Relaxed structures: Li

In pure Li, a fraction x of the Li atoms was replaced by Ag. Every composition used one cell of 4 atoms, and the atoms and the lattice relaxed.

Li (Fm-3m), relaxed in PBEsol (GPAW):
{"group": "Fm-3m", "cell": {"a": 4.335}, "sites": [["Li", "4a", 0, 0, 0]]}

Li (Fm-3m), relaxed in PBE (VASP):
{"group": "Fm-3m", "cell": {"a": 4.313}, "sites": [["Li", "4a", 0, 0, 0]]}

Li (Fm-3m), relaxed in LDA (SIESTA):
{"group": "Fm-3m", "cell": {"a": 4.214}, "sites": [["Li", "4a", 0, 0, 0]]}

Li3Ag (Pm-3m), relaxed in PBEsol (GPAW):
{"group": "Pm-3m", "cell": {"a": 4.035}, "sites": [["Ag", "1a", 0, 0, 0], ["Li", "3c", 0, 0.5, 0.5]]}

LiAg (P4/mmm), relaxed in PBEsol (GPAW):
{"group": "P4/mmm", "cell": {"a": 3.108, "c": 3.137}, "sites": [["Ag", "1a", 0, 0, 0], ["Li", "1d", 0.5, 0.5, 0.5]]}

LiAg (P4/mmm), relaxed in PBE (VASP):
{"group": "P4/mmm", "cell": {"a": 3.173, "c": 3.176}, "sites": [["Ag", "1a", 0, 0, 0], ["Li", "1d", 0.5, 0.5, 0.5]]}

LiAg (P4/mmm), relaxed in r2SCAN+rVV10 (VASP):
{"group": "P4/mmm", "cell": {"a": 3.12, "c": 3.133}, "sites": [["Ag", "1a", 0, 0, 0], ["Li", "1d", 0.5, 0.5, 0.5]]}
